Relaxed structures: Ba2Pd3AuIn4

In Ba2Pd3AuIn4, one Ba atom in 6 was replaced by Sr or La. All runs used one cell of 30 atoms, in which the atoms and the lattice relaxed.

Ba2Pd3AuIn4 (C222), relaxed in PBEsol:
{"group": "C222", "cell": {"a": 6.816, "b": 6.866, "c": 10.43}, "sites": [["Au", "2b", 0, 0.5, 0], ["Ba", "4k", 0.25, 0.25, 0.7604], ["In", "2c", 0, 0.5, 0.5], ["In", "2d", 0, 0, 0.5], ["In", "4k", 0.25, 0.25, 0.1233], ["Pd", "2a", 0, 0, 0], ["Pd", "4k", 0.25, 0.25, 0.3794]]}

Sr substituting for Ba in Ba2Pd3AuIn4 (C222), 1 in 6, relaxed in PBEsol:
30
Lattice="-4.7995 -4.8002 0 0 0 -10.4574 9.6311 -4.8322 0" pbc="T T T"
Pd 4.804 -9.42 -10.436
Au 2.643 -7.254 -10.436
Au 7.009 -7.199 -10.436
Pd 4.849 -5.034 -10.436
Pd 0.011 -4.811 -10.446
Au 2.41 -2.411 -10.446
In -2.417 -4.774 -9.182
In 2.439 -4.848 -9.182
In 7.226 -4.827 -9.111
Ba 0.009 -7.2 -7.975
Ba 0.012 -2.422 -7.975
Sr 4.826 -7.227 -7.876
Pd -2.382 -4.82 -6.53
Pd 2.403 -4.801 -6.53
Pd 7.226 -4.827 -6.457
In 4.791 -4.746 -5.25
In 0.03 -0.076 -5.25
In 2.347 -7.192 -5.248
In 0.011 -4.811 -5.226
In -2.326 -2.43 -5.248
In 2.41 -2.411 -5.22
Pd 4.826 -7.227 -4.207
Pd -0.005 -7.194 -3.856
Pd 0.026 -2.428 -3.856
Ba 7.226 -4.827 -2.564
Ba -2.332 -4.852 -2.477
Ba 2.353 -4.77 -2.477
In 4.826 -7.227 -1.59
In 4.917 -2.521 -1.153
In -0.096 -2.301 -1.153

La substituting for Ba in Ba2Pd3AuIn4 (C222), 1 in 6, relaxed in PBEsol:
30
Lattice="-4.806 -4.8008 0 0 0 -10.4034 9.6383 -4.8273 0" pbc="T T T"
Au 2.645 -7.239 -10.356
Au 7.011 -7.207 -10.356
Pd 0.009 -4.81 -10.401
Pd 4.819 -9.385 -10.327
Pd 4.837 -5.062 -10.327
In -2.406 -4.784 -9.117
In 2.423 -4.835 -9.117
In 7.231 -4.823 -9.071
Ba 0.004 -7.2 -7.924
La 4.828 -7.223 -7.893
Ba 0.014 -2.419 -7.924
Pd -2.39 -4.817 -6.479
Pd 2.408 -4.802 -6.479
Pd 7.231 -4.823 -6.45
In 2.375 -7.201 -5.258
In 4.806 -4.772 -5.257
In -2.358 -2.418 -5.258
In 0.017 -0.047 -5.257
In 0.009 -4.81 -5.188
In 2.412 -2.409 -5.182
Pd 4.828 -7.223 -4.166
Pd 0.001 -2.4 -3.861
Pd 4.823 -2.418 -3.861
Ba -2.342 -4.842 -2.467
Ba 2.359 -4.778 -2.467
Ba 7.231 -4.823 -2.549
In 4.828 -7.223 -1.568
In 4.928 -2.529 -1.148
In -0.104 -2.29 -1.148
Au 2.412 -2.409 -0.003
